Relaxed structures: Pt2AgS4

In Pt2AgS4, one S atom in 16 was replaced by Cl, Br or Te. All runs used one cell of 28 atoms, in which the atoms and the lattice relaxed.

Pt2AgS4 (I41/amd), relaxed in r2SCAN:
{"group": "I4_1/amd", "origin": 2, "cell": {"a": 7.269, "c": 10.246}, "sites": [["Ag", "4a", 0, 0.25, 0.875], ["Pt", "8d", 0, 0, 0.5], ["S", "16h", 0, 0.0313, 0.2651]]}

Pt2AgS4 (I41/amd), relaxed in PBEsol:
{"group": "I4_1/amd", "origin": 2, "cell": {"a": 7.205, "c": 10.156}, "sites": [["Ag", "4a", 0, 0.25, 0.875], ["Pt", "8d", 0, 0, 0.5], ["S", "16h", 0, 0.0308, 0.2649]]}

Pt2AgS4 (I41/amd), relaxed in HSE06:
{"group": "I4_1/amd", "origin": 2, "cell": {"a": 7.266, "c": 10.217}, "sites": [["Ag", "4a", 0, 0.25, 0.875], ["Pt", "8d", 0, 0, 0.5], ["S", "16h", 0, 0.0339, 0.2661]]}

Pt2AgS4 (I41/amd), relaxed in HSE12s:
{"group": "I4_1/amd", "origin": 2, "cell": {"a": 7.25, "c": 10.214}, "sites": [["Ag", "4a", 0, 0.25, 0.875], ["Pt", "8d", 0, 0, 0.5], ["S", "16h", 0, 0.0341, 0.2664]]}

Cl substituting for S in Pt2AgS4 (I41/amd), 1 in 16, relaxed in r2SCAN:
28
Lattice="-0.0044 5.1884 -5.2974 -0.1754 4.9849 5.092 10.3814 -0.1797 -0.1724" pbc="T T T"
Ag 5.433 5.236 -5.134
S 9.218 6.011 -4.4
Pt 9.108 3.738 -4.119
S 3.669 6.525 -3.914
S 6.79 3.65 -3.793
Ag 7.282 7.074 -3.326
S 6.647 1.375 -1.604
S 1.483 6.603 -1.631
Pt 9.021 1.19 -1.453
Pt 3.86 6.322 -1.519
Pt 6.426 3.724 -1.43
S 3.915 3.883 -1.343
S 6.239 6.074 -1.332
S 8.79 3.494 -0.987
Ag 0.165 5.312 0.117
S 0.852 8.993 0.805
S 6.159 3.819 0.892
S 3.957 6.116 0.893
Pt 3.831 3.721 1.132
Pt 6.379 6.239 1.085
Pt 1.252 1.222 1.247
S 8.782 6.452 1.268
S 1.468 3.629 1.471
Ag 2.193 7.416 2.252
Cl 8.585 3.841 3.161
S 4.213 3.48 3.5
Pt 1.186 3.727 3.798
S 0.846 6.048 3.931

Cl substituting for S in Pt2AgS4 (I41/amd), 1 in 16, relaxed in PBEsol:
28
Lattice="-0.0128 5.1403 -5.2282 -0.1342 4.9555 5.0416 10.2826 -0.1459 -0.1221" pbc="T T T"
Ag 5.369 5.193 -5.07
S 9.124 5.991 -4.298
Pt 9.023 3.728 -4.016
Pt 1.238 6.359 -3.983
S 3.642 6.483 -3.838
S 6.717 3.637 -3.734
Ag 7.227 7.065 -3.231
S 6.593 1.373 -1.553
S 1.454 6.534 -1.58
Pt 3.813 6.285 -1.459
Pt 8.953 1.197 -1.407
Pt 6.371 3.715 -1.39
Pt 1.225 8.847 -1.45
S 3.897 3.874 -1.292
S 6.177 6.058 -1.292
S 8.727 3.495 -0.973
Ag 0.153 5.229 0.113
S 0.896 8.928 0.842
S 6.124 3.815 0.93
S 3.931 6.091 0.931
Pt 3.801 3.715 1.148
Pt 6.341 6.213 1.105
S 8.735 6.42 1.281
S 1.456 3.606 1.458
Ag 2.245 7.403 2.286
Cl 8.603 3.826 3.156
S 4.072 3.502 3.526
S 0.902 6.015 3.894

Cl substituting for S in Pt2AgS4 (I41/amd), 1 in 16, relaxed in HSE06:
28
Lattice="0.0027 5.1827 -5.2834 -0.1758 4.9926 5.0916 10.3723 -0.1735 -0.1799" pbc="T T T"
Ag 5.424 5.22 -5.135
S 9.222 6.015 -4.405
Pt 9.096 3.746 -4.114
S 3.671 6.537 -3.892
S 6.784 3.64 -3.771
Ag 7.3 7.079 -3.297
S 6.65 1.39 -1.606
S 1.509 6.614 -1.636
Pt 9.002 1.195 -1.455
Pt 3.873 6.317 -1.518
Pt 6.418 3.722 -1.42
S 3.933 3.893 -1.325
S 6.232 6.06 -1.318
S 8.755 3.483 -0.992
Ag 0.157 5.305 0.11
S 0.842 9.018 0.807
S 6.158 3.829 0.889
S 3.975 6.098 0.88
Pt 3.842 3.717 1.128
Pt 6.377 6.246 1.091
Pt 1.25 1.227 1.244
S 8.759 6.473 1.284
S 1.487 3.62 1.473
Ag 2.194 7.443 2.269
Cl 8.579 3.883 3.158
S 4.225 3.459 3.468
Pt 1.179 3.737 3.793
S 0.824 6.053 3.947

Cl substituting for S in Pt2AgS4 (I41/amd), 1 in 16, relaxed in HSE12s:
28
Lattice="0.007 5.1767 -5.2787 -0.1807 4.9869 5.0874 10.3611 -0.1742 -0.1891" pbc="T T T"
Ag 5.412 5.204 -5.141
S 9.221 6.01 -4.411
Pt 9.087 3.743 -4.118
S 3.669 6.529 -3.893
S 6.777 3.634 -3.767
Ag 7.307 7.074 -3.287
S 6.643 1.39 -1.61
S 1.514 6.605 -1.643
Pt 8.989 1.195 -1.459
Pt 3.873 6.307 -1.523
Pt 6.412 3.716 -1.419
S 3.934 3.888 -1.326
S 6.226 6.05 -1.315
S 8.742 3.478 -1
Ag 0.155 5.304 0.105
S 0.837 9.01 0.8
S 6.151 3.825 0.883
S 3.973 6.087 0.873
Pt 3.84 3.71 1.121
Pt 6.368 6.239 1.088
Pt 1.248 1.225 1.238
S 8.741 6.466 1.281
S 1.488 3.612 1.466
Ag 2.19 7.435 2.264
Cl 8.567 3.886 3.156
S 4.217 3.449 3.453
Pt 1.172 3.733 3.784
S 0.814 6.048 3.944

Br substituting for S in Pt2AgS4 (I41/amd), 1 in 16, relaxed in r2SCAN:
28
Lattice="0 5.1981 -5.1981 -0.1576 5.0703 5.0703 10.434 -0.1579 -0.1579" pbc="T T T"
Pt 9.129 3.78 -3.975
S 6.736 3.667 -3.758
S 6.736 1.44 -1.531
S 8.948 3.701 -1.497
S 1.505 6.682 -1.513
Pt 9.129 1.223 -1.418
Pt 6.467 3.797 -1.401
Pt 3.883 6.379 -1.42
S 3.976 3.928 -1.27
S 6.248 6.133 -1.291
Ag 5.425 0.124 0.124
Ag 0.094 5.273 0.075
S 9.299 0.935 0.935
S 6.248 3.907 0.935
S 0.902 9.122 0.931
S 4.009 6.178 0.98
Pt 6.427 6.327 1.129
Pt 3.883 3.778 1.18
Pt 1.282 1.271 1.271
S 8.837 6.479 1.28
S 3.702 1.392 1.392
S 1.505 3.685 1.484
Ag 7.282 1.9 1.9
Ag 2.29 7.524 2.326
S 4.212 3.544 3.544
Br 8.526 3.651 3.651
Pt 1.229 3.813 3.813
S 0.902 6.129 3.924

Br substituting for S in Pt2AgS4 (I41/amd), 1 in 16, relaxed in PBEsol:
28
Lattice="0 5.1546 -5.1546 -0.1271 5.0265 5.0265 10.3186 -0.1269 -0.1269" pbc="T T T"
Pt 9.036 3.762 -3.925
S 6.665 3.651 -3.72
S 6.665 1.435 -1.504
S 8.884 3.665 -1.49
S 1.48 6.619 -1.494
Pt 9.036 1.23 -1.393
Pt 6.412 3.779 -1.375
Pt 3.837 6.339 -1.387
S 6.188 6.108 -1.266
S 3.942 3.919 -1.236
Ag 0.097 5.199 0.044
Ag 5.377 0.13 0.13
S 0.943 9.046 0.935
S 9.19 0.95 0.95
S 6.188 3.889 0.953
S 3.968 6.15 0.996
Pt 6.375 6.287 1.132
Pt 3.837 3.768 1.185
Pt 1.272 1.264 1.264
S 8.775 6.426 1.271
S 3.676 1.395 1.395
S 1.48 3.661 1.464
Ag 7.217 1.924 1.924
Ag 2.315 7.499 2.345
S 4.089 3.554 3.554
Br 8.493 3.653 3.653
Pt 1.269 3.788 3.788
S 0.943 6.09 3.891

Br substituting for S in Pt2AgS4 (I41/amd), 1 in 16, relaxed in HSE06:
28
Lattice="0 5.2028 -5.2028 -0.1685 5.0804 5.0804 10.3952 -0.17 -0.17" pbc="T T T"
Pt 9.101 3.809 -4.028
S 6.712 3.674 -3.746
S 8.857 3.652 -1.551
S 6.712 1.457 -1.529
S 1.51 6.694 -1.531
Pt 9.101 1.175 -1.394
Pt 6.424 3.807 -1.396
Pt 3.882 6.382 -1.421
S 3.959 3.948 -1.255
S 6.227 6.127 -1.276
Ag 0.001 5.239 0.036
Ag 5.387 0.105 0.105
S 9.284 0.918 0.918
S 6.227 3.927 0.925
S 0.882 9.165 0.919
S 4.013 6.167 0.964
Pt 6.409 6.346 1.143
Pt 3.882 3.782 1.179
Pt 1.29 1.275 1.275
S 8.791 6.52 1.318
S 3.695 1.416 1.416
S 1.51 3.672 1.491
Ag 7.249 1.888 1.888
Ag 2.262 7.554 2.351
S 4.228 3.516 3.516
Br 8.452 3.627 3.627
Pt 1.215 3.816 3.816
S 0.882 6.122 3.962

Br substituting for S in Pt2AgS4 (I41/amd), 1 in 16, relaxed in HSE12s:
28
Lattice="0 5.1963 -5.1963 -0.1742 5.0848 5.0848 10.3623 -0.1765 -0.1765" pbc="T T T"
Pt 9.069 3.789 -4.005
S 6.689 3.654 -3.741
S 6.689 1.455 -1.543
S 8.805 3.7 -1.497
S 1.499 6.686 -1.535
Pt 9.069 1.191 -1.407
Pt 6.403 3.799 -1.397
Pt 3.867 6.37 -1.426
S 3.955 3.938 -1.259
S 6.208 6.116 -1.275
Ag 5.364 0.09 0.09
Ag 0.014 5.277 0.081
S 9.259 0.901 0.901
S 6.208 3.922 0.92
S 0.869 9.16 0.924
S 3.996 6.15 0.953
Pt 6.379 6.338 1.142
Pt 3.867 3.77 1.174
Pt 1.277 1.267 1.267
S 8.748 6.527 1.331
S 3.675 1.412 1.412
S 1.499 3.661 1.489
Ag 7.269 1.906 1.906
Ag 2.254 7.543 2.346
S 4.211 3.503 3.503
Br 8.42 3.628 3.628
Pt 1.195 3.812 3.812
S 0.869 6.12 3.963

Te substituting for S in Pt2AgS4 (I41/amd), 1 in 16, relaxed in r2SCAN:
28
Lattice="0 5.2164 -5.2164 -0.0935 5.1248 5.1248 10.3187 -0.0937 -0.0937" pbc="T T T"
Pt 9.041 3.839 -3.957
S 6.643 3.732 -3.734
S 6.643 1.482 -1.484
S 8.871 3.755 -1.462
S 1.466 6.651 -1.52
Pt 9.041 1.26 -1.377
Pt 3.844 6.442 -1.361
Pt 6.41 3.868 -1.348
S 3.961 3.999 -1.218
S 6.211 6.239 -1.208
Ag 5.278 0.064 0.064
Ag 0.054 5.284 0.068
S 9.193 0.986 0.986
S 6.211 4.008 1.022
S 3.975 6.259 1.043
S 1.028 9.193 1.009
Pt 3.844 3.855 1.225
Pt 6.392 6.437 1.22
Pt 1.302 1.274 1.274
S 3.726 1.446 1.446
S 1.466 3.696 1.435
S 8.804 6.595 1.379
Ag 7.259 2.046 2.046
Ag 2.414 7.654 2.437
S 3.762 3.682 3.682
Te 8.941 3.722 3.722
Pt 1.278 3.827 3.827
S 1.028 6.225 3.977

Te substituting for S in Pt2AgS4 (I41/amd), 1 in 16, relaxed in PBEsol:
28
Lattice="0 5.1682 -5.1682 -0.0881 5.0818 5.0818 10.2281 -0.0883 -0.0883" pbc="T T T"
Pt 8.962 3.804 -3.908
S 6.581 3.695 -3.707
S 6.581 1.461 -1.474
S 1.444 6.59 -1.5
Pt 8.962 1.26 -1.365
S 8.797 3.721 -1.448
Pt 6.354 3.829 -1.339
Pt 3.807 6.387 -1.346
S 3.927 3.965 -1.203
S 6.158 6.184 -1.2
Ag 5.235 0.071 0.071
Ag 0.05 5.231 0.063
S 9.108 0.984 0.984
S 6.158 3.968 1.015
S 3.938 6.208 1.04
S 1.029 9.111 1.011
Pt 3.807 3.823 1.219
Pt 6.338 6.375 1.207
Pt 1.286 1.264 1.264
S 3.689 1.434 1.434
S 1.444 3.668 1.421
S 8.733 6.531 1.362
Ag 7.229 2.065 2.065
Ag 2.406 7.595 2.427
S 3.731 3.656 3.656
Te 8.87 3.696 3.696
Pt 1.281 3.798 3.798
S 1.029 6.179 3.943
